Relaxed structures: Ge

In pure Ge, one Ge atom in 36 was replaced by Al, P or Sb. All runs used one cell of 36 atoms, in which the atoms and the lattice relaxed.

Ge (P-3m1), relaxed in PW91 (VASP):
{"group": "P-3m1", "cell": {"a": 4.083, "c": 6.709}, "sites": [["Ge", "2d", "1/3", "2/3", 0.0627], ["Ge", "2d", "1/3", "2/3", 0.4371]]}

Ge (P-3m1), relaxed in LAK (VASP):
{"group": "P-3m1", "cell": {"a": 4.078, "c": 6.733}, "sites": [["Ge", "2d", "1/3", "2/3", 0.0629], ["Ge", "2d", "1/3", "2/3", 0.4371]]}

Ge (P-3m1), relaxed in PBE (CP2K):
{"group": "P-3m1", "cell": {"a": 4.078, "c": 6.706}, "sites": [["Ge", "2d", "1/3", "2/3", 0.0628], ["Ge", "2d", "1/3", "2/3", 0.437]]}

Al substituting for Ge in Ge (P-3m1), 1 in 36, relaxed in PBEsol (GPAW):
{"group": "R3m", "cell": {"a": 12.015, "c": 19.809}, "sites": [["Al", "3a", 0, 0, 0.1321], ["Ge", "3a", 0, 0, 0.2565], ["Ge", "3a", 0, 0, 0.4654], ["Ge", "3a", 0, 0, 0.5904], ["Ge", "3a", 0, 0, 0.7989], ["Ge", "3a", 0, 0, 0.924], ["Ge", "9b", 0.1092, 0.5546, 0.632], ["Ge", "9b", 0.1101, 0.5551, 0.0909], ["Ge", "9b", 0.1103, 0.2206, 0.2999], ["Ge", "9b", 0.1104, 0.5552, 0.4239], ["Ge", "9b", 0.1106, 0.5553, 0.2988], ["Ge", "9b", 0.1108, 0.2216, 0.0895], ["Ge", "18c", 0.0005, 0.3345, 0.923], ["Ge", "18c", 0.0016, 0.3334, 0.1316]]}

Al substituting for Ge in Ge (P-3m1), 1 in 36, relaxed in PW91 (VASP):
{"group": "R3m", "cell": {"a": 12.206, "c": 20.128}, "sites": [["Al", "3a", 0, 0, 0.7987], ["Ge", "3a", 0, 0, 0.1321], ["Ge", "3a", 0, 0, 0.2571], ["Ge", "3a", 0, 0, 0.4657], ["Ge", "3a", 0, 0, 0.5907], ["Ge", "3a", 0, 0, 0.9225], ["Ge", "9b", 0.1092, 0.5546, 0.2989], ["Ge", "9b", 0.1102, 0.2204, 0.9664], ["Ge", "9b", 0.1103, 0.5551, 0.7574], ["Ge", "9b", 0.1104, 0.5552, 0.0906], ["Ge", "9b", 0.1104, 0.2208, 0.7565], ["Ge", "9b", 0.1107, 0.5553, 0.9655], ["Ge", "18c", 0.0005, 0.3328, 0.9231], ["Ge", "18c", 0.0017, 0.3334, 0.7982]]}

Al substituting for Ge in Ge (P-3m1), 1 in 36, relaxed in PBE (CP2K):
{"group": "R3m", "cell": {"a": 12.19, "c": 20.111}, "sites": [["Al", "3a", 0, 0, 0.132], ["Ge", "3a", 0, 0, 0.2558], ["Ge", "3a", 0, 0, 0.4654], ["Ge", "3a", 0, 0, 0.5904], ["Ge", "3a", 0, 0, 0.799], ["Ge", "3a", 0, 0, 0.924], ["Ge", "9b", 0.1092, 0.5546, 0.6322], ["Ge", "9b", 0.1102, 0.5551, 0.0907], ["Ge", "9b", 0.1102, 0.2204, 0.2998], ["Ge", "9b", 0.1104, 0.5552, 0.4239], ["Ge", "9b", 0.1104, 0.2207, 0.0898], ["Ge", "9b", 0.1107, 0.5553, 0.2988], ["Ge", "18c", 0.0005, 0.3328, 0.2564], ["Ge", "18c", 0.0017, 0.3335, 0.1316]]}

P substituting for Ge in Ge (P-3m1), 1 in 36, relaxed in PBEsol (GPAW):
{"group": "R3m", "cell": {"a": 12.056, "c": 19.701}, "sites": [["Ge", "3a", 0, 0, 0.2541], ["Ge", "3a", 0, 0, 0.4648], ["Ge", "3a", 0, 0, 0.5898], ["Ge", "3a", 0, 0, 0.7987], ["Ge", "3a", 0, 0, 0.9239], ["Ge", "9b", 0.1098, 0.2196, 0.0925], ["Ge", "9b", 0.1104, 0.2207, 0.9666], ["Ge", "9b", 0.1104, 0.2208, 0.4225], ["Ge", "9b", 0.1105, 0.5552, 0.9631], ["Ge", "9b", 0.1108, 0.2216, 0.7568], ["Ge", "9b", 0.1108, 0.2216, 0.6316], ["Ge", "18c", 0.0005, 0.3324, 0.7989], ["Ge", "18c", 0.0015, 0.3345, 0.5909], ["P", "3a", 0, 0, 0.1308]]}

P substituting for Ge in Ge (P-3m1), 1 in 36, relaxed in PW91 (VASP):
{"group": "R3m", "cell": {"a": 12.258, "c": 20.037}, "sites": [["Ge", "3a", 0, 0, 0.2545], ["Ge", "3a", 0, 0, 0.4648], ["Ge", "3a", 0, 0, 0.5899], ["Ge", "3a", 0, 0, 0.7984], ["Ge", "3a", 0, 0, 0.9237], ["Ge", "9b", 0.1101, 0.2201, 0.0924], ["Ge", "9b", 0.1102, 0.5551, 0.9633], ["Ge", "9b", 0.1103, 0.2207, 0.9664], ["Ge", "9b", 0.1104, 0.2207, 0.4227], ["Ge", "9b", 0.1108, 0.2215, 0.7568], ["Ge", "9b", 0.1108, 0.2216, 0.6316], ["Ge", "18c", 0.0007, 0.3324, 0.7988], ["Ge", "18c", 0.0015, 0.3342, 0.5909], ["P", "3a", 0, 0, 0.131]]}

P substituting for Ge in Ge (P-3m1), 1 in 36, relaxed in PBE (CP2K):
{"group": "R3m", "cell": {"a": 12.244, "c": 20.033}, "sites": [["Ge", "3a", 0, 0, 0.2549], ["Ge", "3a", 0, 0, 0.4649], ["Ge", "3a", 0, 0, 0.5898], ["Ge", "3a", 0, 0, 0.7985], ["Ge", "3a", 0, 0, 0.9238], ["Ge", "9b", 0.1102, 0.5551, 0.9635], ["Ge", "9b", 0.1104, 0.2207, 0.4227], ["Ge", "9b", 0.1105, 0.2209, 0.9664], ["Ge", "9b", 0.1105, 0.2211, 0.0922], ["Ge", "9b", 0.1108, 0.2215, 0.7568], ["Ge", "9b", 0.1108, 0.2216, 0.6316], ["Ge", "18c", 0.0008, 0.3325, 0.7989], ["Ge", "18c", 0.0013, 0.334, 0.5908], ["P", "3a", 0, 0, 0.1308]]}

Sb substituting for Ge in Ge (P-3m1), 1 in 36, relaxed in PBEsol (GPAW):
{"group": "R3m", "cell": {"a": 12.122, "c": 19.881}, "sites": [["Ge", "3a", 0, 0, 0.2657], ["Ge", "3a", 0, 0, 0.4652], ["Ge", "3a", 0, 0, 0.5904], ["Ge", "3a", 0, 0, 0.7984], ["Ge", "3a", 0, 0, 0.9239], ["Ge", "9b", 0.0955, 0.5478, 0.7544], ["Ge", "9b", 0.1076, 0.5538, 0.9663], ["Ge", "9b", 0.1101, 0.555, 0.6302], ["Ge", "9b", 0.1109, 0.5554, 0.0909], ["Ge", "9b", 0.111, 0.2219, 0.6317], ["Ge", "9b", 0.1111, 0.2221, 0.7566], ["Ge", "18c", 0.0002, 0.3327, 0.5901], ["Ge", "18c", 0.0032, 0.3348, 0.4657], ["Sb", "3a", 0, 0, 0.1319]]}

Sb substituting for Ge in Ge (P-3m1), 1 in 36, relaxed in PW91 (VASP):
{"group": "R3m", "cell": {"a": 12.321, "c": 20.209}, "sites": [["Ge", "3a", 0, 0, 0.2656], ["Ge", "3a", 0, 0, 0.4653], ["Ge", "3a", 0, 0, 0.5903], ["Ge", "3a", 0, 0, 0.7984], ["Ge", "3a", 0, 0, 0.924], ["Ge", "9b", 0.0955, 0.5477, 0.7543], ["Ge", "9b", 0.1078, 0.5539, 0.9663], ["Ge", "9b", 0.1099, 0.5549, 0.6301], ["Ge", "9b", 0.1109, 0.2218, 0.6317], ["Ge", "9b", 0.111, 0.222, 0.7567], ["Ge", "9b", 0.1111, 0.5555, 0.0909], ["Ge", "18c", 0.0008, 0.3341, 0.2568], ["Ge", "18c", 0.0031, 0.3346, 0.4657], ["Sb", "3a", 0, 0, 0.1318]]}

Sb substituting for Ge in Ge (P-3m1), 1 in 36, relaxed in LAK (VASP):
{"group": "R3m", "cell": {"a": 12.355, "c": 20.312}, "sites": [["Ge", "3a", 0, 0, 0.2653], ["Ge", "3a", 0, 0, 0.4653], ["Ge", "3a", 0, 0, 0.5905], ["Ge", "3a", 0, 0, 0.7985], ["Ge", "3a", 0, 0, 0.924], ["Ge", "9b", 0.0958, 0.5479, 0.7543], ["Ge", "9b", 0.1077, 0.5538, 0.9663], ["Ge", "9b", 0.1099, 0.555, 0.6302], ["Ge", "9b", 0.1104, 0.5552, 0.0908], ["Ge", "9b", 0.1109, 0.5555, 0.4233], ["Ge", "9b", 0.111, 0.222, 0.6319], ["Ge", "18c", 0.0002, 0.3328, 0.59], ["Ge", "18c", 0.0031, 0.3347, 0.4657], ["Sb", "3a", 0, 0, 0.1317]]}

Sb substituting for Ge in Ge (P-3m1), 1 in 36, relaxed in PBE (CP2K):
{"group": "R3m", "cell": {"a": 12.306, "c": 20.206}, "sites": [["Ge", "3a", 0, 0, 0.2658], ["Ge", "3a", 0, 0, 0.4653], ["Ge", "3a", 0, 0, 0.5904], ["Ge", "3a", 0, 0, 0.7984], ["Ge", "3a", 0, 0, 0.9239], ["Ge", "9b", 0.0951, 0.5475, 0.7542], ["Ge", "9b", 0.1077, 0.5538, 0.9664], ["Ge", "9b", 0.1099, 0.555, 0.6302], ["Ge", "9b", 0.1108, 0.5554, 0.0909], ["Ge", "9b", 0.111, 0.222, 0.6317], ["Ge", "9b", 0.1111, 0.2222, 0.7566], ["Ge", "18c", 0.0001, 0.3327, 0.59], ["Ge", "18c", 0.0031, 0.3347, 0.4657], ["Sb", "3a", 0, 0, 0.1318]]}
